Relaxed structures: Mo5B3

In Mo5B3, one B atom in 12 (10-fold site) was replaced by C, S or Ga. All runs used one cell of 32 atoms, in which the atoms and the lattice relaxed.

Mo5B3 (Fmmm), relaxed in r2SCAN (our DFT code):
{"group": "Fmmm", "cell": {"a": 8.316, "b": 8.322, "c": 10.861}, "sites": [["B", "8f", 0.25, 0.25, 0.25], ["B", "8g", 0.1171, 0, 0.5], ["B", "8h", 0, 0.117, 0], ["Mo", "8e", 0.25, 0.25, 0], ["Mo", "16m", 0, 0.1688, 0.3546], ["Mo", "16n", 0.1685, 0, 0.1453]]}

Mo5B3 (Fmmm), relaxed in PBEsol (our DFT code):
{"group": "Fmmm", "cell": {"a": 8.268, "b": 8.274, "c": 10.821}, "sites": [["B", "8f", 0.25, 0.25, 0.25], ["B", "8g", 0.1175, 0, 0.5], ["B", "8h", 0, 0.1175, 0], ["Mo", "8e", 0.25, 0.25, 0], ["Mo", "16m", 0, 0.1686, 0.3543], ["Mo", "16n", 0.1683, 0, 0.1456]]}

Mo5B3 (Fmmm), relaxed in SG4 (VASP):
{"group": "Fmmm", "cell": {"a": 8.27, "b": 8.276, "c": 10.826}, "sites": [["B", "8f", 0.25, 0.25, 0.25], ["B", "8g", 0.1176, 0, 0.5], ["B", "8h", 0, 0.1176, 0], ["Mo", "8e", 0.25, 0.25, 0], ["Mo", "16m", 0, 0.1685, 0.3543], ["Mo", "16n", 0.1683, 0, 0.1456]]}

Mo5B3 (Fmmm), relaxed in r2SCAN+SOC (our DFT code):
{"group": "Fmmm", "cell": {"a": 8.315, "b": 8.321, "c": 10.863}, "sites": [["B", "8f", 0.25, 0.25, 0.25], ["B", "8g", 0.1171, 0, 0.5], ["B", "8h", 0, 0.1171, 0], ["Mo", "8e", 0.25, 0.25, 0], ["Mo", "16m", 0, 0.1687, 0.3547], ["Mo", "16n", 0.1685, 0, 0.1452]]}

Mo5B3 (Fmmm), relaxed in HSE06 (our DFT code):
{"group": "Fmmm", "cell": {"a": 8.28, "b": 8.285, "c": 10.786}, "sites": [["B", "8f", 0.25, 0.25, 0.25], ["B", "8g", 0.1178, 0, 0.5], ["B", "8h", 0, 0.1176, 0], ["Mo", "8e", 0.25, 0.25, 0], ["Mo", "16m", 0, 0.1687, 0.3548], ["Mo", "16n", 0.1685, 0, 0.1451]]}

C substituting for B (10-fold site) in Mo5B3 (Fmmm), 1 in 12, relaxed in r2SCAN (our DFT code):
{"group": "C222", "cell": {"a": 8.291, "b": 10.88, "c": 8.295}, "sites": [["B", "2a", 0, 0, 0], ["B", "2c", 0, 0.5, 0.5], ["B", "2d", 0, 0, 0.5], ["B", "4k", 0.25, 0.25, 0.6339], ["B", "4k", 0.25, 0.25, 0.8673], ["B", "8l", 0.1334, 0.2492, 0.2494], ["C", "2b", 0, 0.5, 0], ["Mo", "4g", 0, 0.2463, 0], ["Mo", "4h", 0, 0.2506, 0.5], ["Mo", "8l", 0.081, 0.3956, 0.752], ["Mo", "8l", 0.0814, 0.1043, 0.7498], ["Mo", "8l", 0.2473, 0.3961, 0.0809], ["Mo", "8l", 0.2497, 0.3953, 0.4191]]}

C substituting for B (10-fold site) in Mo5B3 (Fmmm), 1 in 12, relaxed in PBEsol (our DFT code):
{"group": "C222", "cell": {"a": 8.239, "b": 10.846, "c": 8.245}, "sites": [["B", "2a", 0, 0, 0], ["B", "2c", 0, 0.5, 0.5], ["B", "2d", 0, 0, 0.5], ["B", "4k", 0.25, 0.25, 0.6336], ["B", "4k", 0.25, 0.25, 0.8676], ["B", "8l", 0.133, 0.2491, 0.2494], ["C", "2b", 0, 0.5, 0], ["Mo", "4g", 0, 0.2457, 0], ["Mo", "4h", 0, 0.2505, 0.5], ["Mo", "8l", 0.0809, 0.3959, 0.7525], ["Mo", "8l", 0.0817, 0.1038, 0.7498], ["Mo", "8l", 0.2467, 0.3965, 0.0809], ["Mo", "8l", 0.2496, 0.3957, 0.419]]}

C substituting for B (10-fold site) in Mo5B3 (Fmmm), 1 in 12, relaxed in SG4 (VASP):
{"group": "C222", "cell": {"a": 8.241, "b": 10.851, "c": 8.247}, "sites": [["B", "2a", 0, 0, 0], ["B", "2c", 0, 0.5, 0.5], ["B", "2d", 0, 0, 0.5], ["B", "4k", 0.25, 0.25, 0.6335], ["B", "4k", 0.25, 0.25, 0.8677], ["B", "8l", 0.133, 0.2491, 0.2494], ["C", "2b", 0, 0.5, 0], ["Mo", "4g", 0, 0.2458, 0], ["Mo", "4h", 0, 0.2505, 0.5], ["Mo", "8l", 0.0809, 0.3959, 0.7525], ["Mo", "8l", 0.0817, 0.1038, 0.7498], ["Mo", "8l", 0.2466, 0.3965, 0.081], ["Mo", "8l", 0.2496, 0.3957, 0.4189]]}

C substituting for B (10-fold site) in Mo5B3 (Fmmm), 1 in 12, relaxed in r2SCAN+SOC (our DFT code):
{"group": "C222", "cell": {"a": 8.291, "b": 10.882, "c": 8.295}, "sites": [["B", "2a", 0, 0, 0], ["B", "2c", 0, 0.5, 0.5], ["B", "2d", 0, 0, 0.5], ["B", "4k", 0.25, 0.25, 0.6339], ["B", "4k", 0.25, 0.25, 0.8673], ["B", "8l", 0.1334, 0.2492, 0.2494], ["C", "2b", 0, 0.5, 0], ["Mo", "4g", 0, 0.2463, 0], ["Mo", "4h", 0, 0.2506, 0.5], ["Mo", "8l", 0.081, 0.3955, 0.752], ["Mo", "8l", 0.0814, 0.1043, 0.7499], ["Mo", "8l", 0.2473, 0.3961, 0.0809], ["Mo", "8l", 0.2497, 0.3953, 0.4191]]}

C substituting for B (10-fold site) in Mo5B3 (Fmmm), 1 in 12, relaxed in HSE06 (our DFT code):
{"group": "C222", "cell": {"a": 8.255, "b": 10.802, "c": 8.257}, "sites": [["B", "2a", 0, 0, 0], ["B", "2c", 0, 0.5, 0.5], ["B", "2d", 0, 0, 0.5], ["B", "4k", 0.25, 0.25, 0.6334], ["B", "4k", 0.25, 0.25, 0.868], ["B", "8l", 0.1327, 0.2492, 0.2494], ["C", "2b", 0, 0.5, 0], ["Mo", "4g", 0, 0.2464, 0], ["Mo", "4h", 0, 0.2507, 0.5], ["Mo", "8l", 0.0811, 0.3955, 0.7523], ["Mo", "8l", 0.0813, 0.1046, 0.7499], ["Mo", "8l", 0.2471, 0.3961, 0.0808], ["Mo", "8l", 0.2497, 0.3951, 0.4192]]}

S substituting for B (10-fold site) in Mo5B3 (Fmmm), 1 in 12, relaxed in r2SCAN (our DFT code):
{"group": "C222", "cell": {"a": 8.344, "b": 10.932, "c": 8.343}, "sites": [["B", "2a", 0, 0, 0], ["B", "2c", 0, 0.5, 0.5], ["B", "2d", 0, 0, 0.5], ["B", "4k", 0.25, 0.25, 0.6319], ["B", "4k", 0.25, 0.25, 0.8661], ["B", "8l", 0.133, 0.2495, 0.2506], ["Mo", "4g", 0, 0.2439, 0], ["Mo", "4h", 0, 0.2493, 0.5], ["Mo", "8l", 0.0816, 0.3917, 0.745], ["Mo", "8l", 0.0818, 0.1037, 0.7489], ["Mo", "8l", 0.2456, 0.1072, 0.0827], ["Mo", "8l", 0.2495, 0.1046, 0.4195], ["S", "2b", 0, 0.5, 0]]}

S substituting for B (10-fold site) in Mo5B3 (Fmmm), 1 in 12, relaxed in PBEsol (our DFT code):
{"group": "C222", "cell": {"a": 8.293, "b": 10.889, "c": 8.294}, "sites": [["B", "2a", 0, 0, 0], ["B", "2c", 0, 0.5, 0.5], ["B", "2d", 0, 0, 0.5], ["B", "4k", 0.25, 0.25, 0.6315], ["B", "4k", 0.25, 0.25, 0.8664], ["B", "8l", 0.1326, 0.2494, 0.2506], ["Mo", "4g", 0, 0.2442, 0], ["Mo", "4h", 0, 0.2492, 0.5], ["Mo", "8l", 0.0815, 0.3923, 0.7455], ["Mo", "8l", 0.0819, 0.1034, 0.7489], ["Mo", "8l", 0.2463, 0.1067, 0.0826], ["Mo", "8l", 0.2497, 0.1043, 0.4192], ["S", "2b", 0, 0.5, 0]]}

S substituting for B (10-fold site) in Mo5B3 (Fmmm), 1 in 12, relaxed in SG4 (VASP):
{"group": "C222", "cell": {"a": 8.294, "b": 10.893, "c": 8.294}, "sites": [["B", "2a", 0, 0, 0], ["B", "2c", 0, 0.5, 0.5], ["B", "2d", 0, 0, 0.5], ["B", "4k", 0.25, 0.25, 0.6314], ["B", "4k", 0.25, 0.25, 0.8665], ["B", "8l", 0.1326, 0.2494, 0.2506], ["Mo", "4g", 0, 0.2443, 0], ["Mo", "4h", 0, 0.2492, 0.5], ["Mo", "8l", 0.0816, 0.3924, 0.7456], ["Mo", "8l", 0.0819, 0.1034, 0.7489], ["Mo", "8l", 0.2464, 0.1067, 0.0826], ["Mo", "8l", 0.2497, 0.1043, 0.4192], ["S", "2b", 0, 0.5, 0]]}

S substituting for B (10-fold site) in Mo5B3 (Fmmm), 1 in 12, relaxed in r2SCAN+SOC (our DFT code):
{"group": "C222", "cell": {"a": 8.343, "b": 10.932, "c": 8.344}, "sites": [["B", "2a", 0, 0, 0], ["B", "2c", 0, 0.5, 0.5], ["B", "2d", 0, 0, 0.5], ["B", "4k", 0.25, 0.25, 0.6319], ["B", "4k", 0.25, 0.25, 0.8661], ["B", "8l", 0.133, 0.2495, 0.2506], ["Mo", "4g", 0, 0.244, 0], ["Mo", "4h", 0, 0.2493, 0.5], ["Mo", "8l", 0.0816, 0.3918, 0.745], ["Mo", "8l", 0.0818, 0.1038, 0.7488], ["Mo", "8l", 0.2456, 0.1072, 0.0827], ["Mo", "8l", 0.2495, 0.1047, 0.4194], ["S", "2b", 0, 0.5, 0]]}

S substituting for B (10-fold site) in Mo5B3 (Fmmm), 1 in 12, relaxed in HSE06 (our DFT code):
{"group": "C222", "cell": {"a": 8.3, "b": 10.867, "c": 8.299}, "sites": [["B", "2a", 0, 0, 0], ["B", "2c", 0, 0.5, 0.5], ["B", "2d", 0, 0, 0.5], ["B", "4k", 0.25, 0.25, 0.6316], ["B", "4k", 0.25, 0.25, 0.8668], ["B", "8l", 0.1326, 0.2493, 0.2506], ["Mo", "4g", 0, 0.2427, 0], ["Mo", "4h", 0, 0.2492, 0.5], ["Mo", "8l", 0.0813, 0.3914, 0.7459], ["Mo", "8l", 0.0816, 0.1039, 0.749], ["Mo", "8l", 0.2468, 0.1073, 0.0824], ["Mo", "8l", 0.2498, 0.1048, 0.4197], ["S", "2b", 0, 0.5, 0]]}

Ga substituting for B (10-fold site) in Mo5B3 (Fmmm), 1 in 12, relaxed in r2SCAN (our DFT code):
{"group": "C222", "cell": {"a": 8.391, "b": 10.913, "c": 8.398}, "sites": [["B", "2a", 0, 0, 0], ["B", "2c", 0, 0.5, 0.5], ["B", "2d", 0, 0, 0.5], ["B", "4k", 0.25, 0.25, 0.63], ["B", "4k", 0.25, 0.25, 0.8662], ["B", "8l", 0.1318, 0.2512, 0.2513], ["Ga", "2b", 0, 0.5, 0], ["Mo", "4g", 0, 0.2491, 0], ["Mo", "4h", 0, 0.2481, 0.5], ["Mo", "8l", 0.0823, 0.1043, 0.7484], ["Mo", "8l", 0.0828, 0.3913, 0.7399], ["Mo", "8l", 0.2395, 0.108, 0.084], ["Mo", "8l", 0.2485, 0.1048, 0.4183]]}

Ga substituting for B (10-fold site) in Mo5B3 (Fmmm), 1 in 12, relaxed in PBEsol (our DFT code):
{"group": "C222", "cell": {"a": 8.345, "b": 10.861, "c": 8.354}, "sites": [["B", "2a", 0, 0, 0], ["B", "2c", 0, 0.5, 0.5], ["B", "2d", 0, 0, 0.5], ["B", "4k", 0.25, 0.25, 0.6293], ["B", "4k", 0.25, 0.25, 0.8669], ["B", "8l", 0.1313, 0.2513, 0.2513], ["Ga", "2b", 0, 0.5, 0], ["Mo", "4g", 0, 0.2494, 0], ["Mo", "4h", 0, 0.2482, 0.5], ["Mo", "8l", 0.0824, 0.1042, 0.7484], ["Mo", "8l", 0.0833, 0.3919, 0.7397], ["Mo", "8l", 0.2394, 0.1076, 0.0842], ["Mo", "8l", 0.2486, 0.1044, 0.4181]]}

Ga substituting for B (10-fold site) in Mo5B3 (Fmmm), 1 in 12, relaxed in SG4 (VASP):
{"group": "C222", "cell": {"a": 8.347, "b": 10.868, "c": 8.356}, "sites": [["B", "2a", 0, 0, 0], ["B", "2c", 0, 0.5, 0.5], ["B", "2d", 0, 0, 0.5], ["B", "4k", 0.25, 0.25, 0.6293], ["B", "4k", 0.25, 0.25, 0.8669], ["B", "8l", 0.1312, 0.2512, 0.2513], ["Ga", "2b", 0, 0.5, 0], ["Mo", "4g", 0, 0.2495, 0], ["Mo", "4h", 0, 0.2481, 0.5], ["Mo", "8l", 0.0824, 0.1042, 0.7485], ["Mo", "8l", 0.0833, 0.3918, 0.7396], ["Mo", "8l", 0.2394, 0.1077, 0.0842], ["Mo", "8l", 0.2486, 0.1044, 0.4181]]}

Ga substituting for B (10-fold site) in Mo5B3 (Fmmm), 1 in 12, relaxed in r2SCAN+SOC (our DFT code):
{"group": "C222", "cell": {"a": 8.391, "b": 10.913, "c": 8.398}, "sites": [["B", "2a", 0, 0, 0], ["B", "2c", 0, 0.5, 0.5], ["B", "2d", 0, 0, 0.5], ["B", "4k", 0.25, 0.25, 0.63], ["B", "4k", 0.25, 0.25, 0.8663], ["B", "8l", 0.1318, 0.2512, 0.2513], ["Ga", "2b", 0, 0.5, 0], ["Mo", "4g", 0, 0.2491, 0], ["Mo", "4h", 0, 0.2482, 0.5], ["Mo", "8l", 0.0823, 0.1044, 0.7484], ["Mo", "8l", 0.0828, 0.3913, 0.7399], ["Mo", "8l", 0.2396, 0.108, 0.0839], ["Mo", "8l", 0.2486, 0.1048, 0.4183]]}

Ga substituting for B (10-fold site) in Mo5B3 (Fmmm), 1 in 12, relaxed in HSE06 (our DFT code):
{"group": "C222", "cell": {"a": 8.353, "b": 10.844, "c": 8.36}, "sites": [["B", "2a", 0, 0, 0], ["B", "2c", 0, 0.5, 0.5], ["B", "2d", 0, 0, 0.5], ["B", "4k", 0.25, 0.25, 0.6293], ["B", "4k", 0.25, 0.25, 0.8669], ["B", "8l", 0.131, 0.2511, 0.2514], ["Ga", "2b", 0, 0.5, 0], ["Mo", "4g", 0, 0.2485, 0], ["Mo", "4h", 0, 0.2482, 0.5], ["Mo", "8l", 0.0825, 0.1043, 0.7482], ["Mo", "8l", 0.0828, 0.391, 0.7398], ["Mo", "8l", 0.2394, 0.1082, 0.0842], ["Mo", "8l", 0.2485, 0.1048, 0.4182]]}
